Relaxed structures: BaSrHf2O6

In BaSrHf2O6, a fraction x of the Hf atoms was replaced by Zr. Every composition used one cell of 10 atoms with 2 of these sites, and the atoms and the lattice relaxed.

BaSrHf2O6 (I-42m), relaxed in BLYP (Quantum ESPRESSO):
{"group": "I-42m", "cell": {"a": 5.928, "c": 8.475}, "sites": [["Ba", "2a", 0, 0, 0], ["Hf", "4d", 0, 0.5, 0.25], ["O", "4c", 0, 0.5, 0], ["O", "8i", 0.2119, 0.2119, 0.7405], ["Sr", "2b", 0, 0, 0.5]]}

BaSrHfZrO6 (I-4), relaxed in BLYP (Quantum ESPRESSO):
{"group": "I-4", "cell": {"a": 5.939, "c": 8.503}, "sites": [["Ba", "2a", 0, 0, 0], ["Hf", "2d", 0, 0.5, 0.75], ["O", "4f", 0, 0.5, 0.5008], ["O", "8g", 0.2087, 0.2104, 0.7399], ["Sr", "2b", 0, 0, 0.5], ["Zr", "2c", 0, 0.5, 0.25]]}
